Relaxed structures: TiSn3S5Se3

One point defect at a time was put into TiSn3S5Se3: S vacancy (site 2 of 5); S vacancy (site 5 of 5); Se vacancy (site 1 of 3). The perfect cell has 24 atoms. Its lattice was held, and the atoms relaxed.

TiSn3S5Se3 (P1), relaxed in r2SCAN+D3(BJ):
24
Lattice="0 7.3189 0 1.5715 -3.6595 -6.2024 -12.3998 1.8297 0.0522" pbc="T T T"
Sn -6.268 0 -6.052
Se 1.528 0.002 -6.076
Sn -6.268 3.66 -6.052
Se 1.528 3.662 -6.076
Ti -0.317 -1.835 -5.604
Ti -0.317 1.825 -5.604
S -1.742 -0.001 -4.933
S -1.742 3.659 -4.933
Se -4.958 -1.83 -4.62
Se -4.958 1.83 -4.62
S -8.2 0 -4.337
S -8.2 3.66 -4.337
S 0.699 -1.829 -3.267
S 0.699 1.83 -3.267
Sn -7.043 1.83 -2.948
Sn -7.043 5.489 -2.948
Sn -0.827 0.001 -2.394
Sn -0.827 3.661 -2.394
S -2.54 1.83 -1.743
S -2.54 5.49 -1.743
Se -5.744 0 -1.51
Se -5.744 3.66 -1.51
S -8.993 1.83 -1.248
S -8.993 5.489 -1.248

TiSn3S5Se3 (P1), relaxed in rVV10:
24
Lattice="0 7.4563 0 1.6167 -3.7281 -6.3534 -12.2464 1.8641 0.1828" pbc="T T T"
Sn -6.136 0 -6.119
Sn -6.136 3.728 -6.119
Se -10.634 1.864 -5.999
Se -10.634 5.592 -5.999
Ti -0.321 -1.863 -5.728
Ti -0.321 1.865 -5.728
S -1.718 0 -5.055
S -1.718 3.728 -5.055
Se -4.791 -1.864 -4.642
Se -4.791 1.864 -4.642
S -8.113 0 -4.364
S -8.113 3.728 -4.364
S 0.789 -1.864 -3.415
S 0.789 1.864 -3.415
Sn -6.937 1.864 -2.94
Sn -6.937 5.592 -2.94
Sn -0.728 0 -2.412
Sn -0.728 3.728 -2.412
S -2.511 1.864 -1.723
S -2.511 5.592 -1.723
Se -5.603 3.728 -1.463
Se -5.603 7.456 -1.463
S -8.932 1.864 -1.197
S -8.932 5.592 -1.197

A neutral S vacancy (site 2 of 5) in TiSn3S5Se3 (P1), 24-atom cell, relaxed in r2SCAN+D3(BJ):
23
Lattice="0 7.3189 0 1.5715 -3.6595 -6.2024 -12.3998 1.8297 0.0522" pbc="T T T"
Se 1.482 -3.598 -6.132
Se 1.483 -0.062 -6.132
Sn -6.249 -0.004 -6.074
Sn -6.25 3.664 -6.075
Ti -0.195 1.83 -5.576
Ti -0.094 -1.83 -5.172
S -1.713 -0.068 -5.008
S -1.713 3.726 -5.008
Se -4.943 -1.829 -4.644
Se -4.95 1.83 -4.636
S -8.193 -0.005 -4.364
S -8.197 3.665 -4.374
S 0.654 1.829 -3.35
Sn -7.053 1.83 -2.978
Sn -7.022 5.49 -2.973
S 0.733 5.488 -3.046
Sn -0.983 -0.001 -2.483
Sn -0.983 3.659 -2.483
S -2.642 5.489 -1.62
Se -5.732 0.014 -1.542
Se -5.733 3.646 -1.545
S -8.99 1.832 -1.267
S -8.968 5.488 -1.27

A neutral S vacancy (site 2 of 5) in TiSn3S5Se3 (P1), 24-atom cell, relaxed in rVV10:
23
Lattice="0 7.4563 0 1.6167 -3.7281 -6.3534 -12.2464 1.8641 0.1828" pbc="T T T"
Se 1.552 -3.661 -6.248
Se 1.561 -0.064 -6.237
Sn -6.108 -0.005 -6.139
Sn -6.112 3.733 -6.143
Ti -0.18 1.871 -5.709
Ti -0.047 -1.865 -5.258
S -1.666 -0.076 -5.148
S -1.667 3.801 -5.132
Se -4.77 -1.864 -4.673
Se -4.783 1.864 -4.659
S -8.098 -0.011 -4.388
S -8.107 3.739 -4.405
S 0.734 1.861 -3.473
Sn -6.953 1.864 -2.973
Sn -6.901 5.593 -2.963
S -11.449 7.46 -2.935
Sn -0.95 0.015 -2.525
Sn -0.93 3.712 -2.513
S -2.645 5.585 -1.619
Se -5.587 0.025 -1.499
Se -5.587 3.704 -1.505
S -8.927 1.868 -1.212
S -8.894 5.588 -1.219

A neutral S vacancy (site 5 of 5) in TiSn3S5Se3 (P1), 24-atom cell, relaxed in r2SCAN+D3(BJ):
23
Lattice="0 7.3189 0 1.5715 -3.6595 -6.2024 -12.3998 1.8297 0.0522" pbc="T T T"
Sn -6.272 0.002 -6.042
Se 1.513 0.043 -6.016
Se 1.514 3.615 -6.016
Sn -6.29 3.657 -6.044
Ti -0.323 1.831 -5.868
Ti -0.294 -1.828 -5.527
S -1.671 0.089 -4.905
S -1.671 3.572 -4.907
Se -4.966 -1.836 -4.624
Se -4.968 1.835 -4.613
S -8.203 -0.002 -4.331
S -8.215 3.66 -4.314
S 0.747 -1.83 -3.334
Sn -7.045 1.829 -2.939
Sn -7.044 5.489 -2.938
Sn -0.861 -0.018 -2.391
Sn -0.862 3.678 -2.392
S -2.61 5.49 -1.839
S -2.54 1.83 -1.603
Se -5.747 3.659 -1.499
Se -5.758 7.319 -1.495
S -9.003 1.837 -1.246
S -9.006 5.482 -1.246

A neutral S vacancy (site 5 of 5) in TiSn3S5Se3 (P1), 24-atom cell, relaxed in rVV10:
23
Lattice="0 7.4563 0 1.6167 -3.7281 -6.3534 -12.2464 1.8641 0.1828" pbc="T T T"
Sn -6.138 0.002 -6.109
Sn -6.17 3.725 -6.112
Ti -0.269 1.866 -6.015
Se -10.656 1.912 -5.916
Se -10.655 5.546 -5.919
Ti -0.299 -1.864 -5.655
S -1.625 0.098 -5.03
S -1.622 3.631 -5.03
Se -4.805 5.58 -4.659
Se -4.804 1.875 -4.644
S -8.107 -0.002 -4.358
S -8.132 3.729 -4.326
S 0.84 -1.863 -3.47
Sn -6.934 1.864 -2.93
Sn -6.932 5.591 -2.929
Sn -0.768 -0.013 -2.419
Sn -0.766 3.742 -2.418
S -2.572 5.593 -1.86
S -2.526 1.864 -1.607
Se -5.607 3.727 -1.45
Se -5.624 7.456 -1.445
S -8.942 1.876 -1.199
S -8.946 5.579 -1.198

A neutral Se vacancy (site 1 of 3) in TiSn3S5Se3 (P1), 24-atom cell, relaxed in r2SCAN+D3(BJ):
23
Lattice="0 7.3189 0 1.5715 -3.6595 -6.2024 -12.3998 1.8297 0.0522" pbc="T T T"
Sn -6.279 0 -6.076
Se 1.45 0.002 -6.051
Sn -6.28 3.658 -6.082
Ti -0.511 -1.656 -5.466
Ti -0.511 1.658 -5.467
S -1.732 3.66 -5.021
Se -4.979 -1.836 -4.643
S -1.894 0 -4.602
Se -4.985 1.835 -4.635
S -8.222 -0.012 -4.387
S -8.221 3.669 -4.382
S 0.83 -2.018 -3.563
S 0.83 2.019 -3.563
Sn -7.084 1.829 -2.985
Sn -7.069 5.489 -2.978
Sn -0.819 3.66 -2.417
Sn -0.463 0.001 -2.314
Se -5.771 0.005 -1.554
S -2.425 1.839 -1.578
S -2.428 5.481 -1.579
Se -5.772 3.653 -1.543
S -9.029 1.83 -1.273
S -9.016 5.488 -1.269

A neutral Se vacancy (site 1 of 3) in TiSn3S5Se3 (P1), 24-atom cell, relaxed in rVV10:
23
Lattice="0 7.4563 0 1.6167 -3.7281 -6.3534 -12.2464 1.8641 0.1828" pbc="T T T"
Sn -6.142 0.001 -6.137
Se 1.535 0.006 -6.122
Sn -6.149 3.725 -6.146
Ti -0.485 -1.697 -5.577
Ti -0.488 1.7 -5.579
S -1.688 3.73 -5.167
S -1.869 0.001 -4.728
Se -4.817 5.579 -4.666
Se -4.83 1.875 -4.647
S -8.136 -0.024 -4.425
S -8.137 3.748 -4.414
S 0.914 -2.079 -3.697
S 0.911 2.081 -3.695
Sn -6.995 1.862 -2.981
Sn -6.962 5.591 -2.969
Sn -0.359 0.001 -2.385
Sn -0.733 3.73 -2.392
S -2.371 1.849 -1.563
S -2.378 5.608 -1.566
Se -5.639 0.012 -1.514
Se -5.638 3.715 -1.498
S -8.979 1.864 -1.217
S -8.953 5.589 -1.213
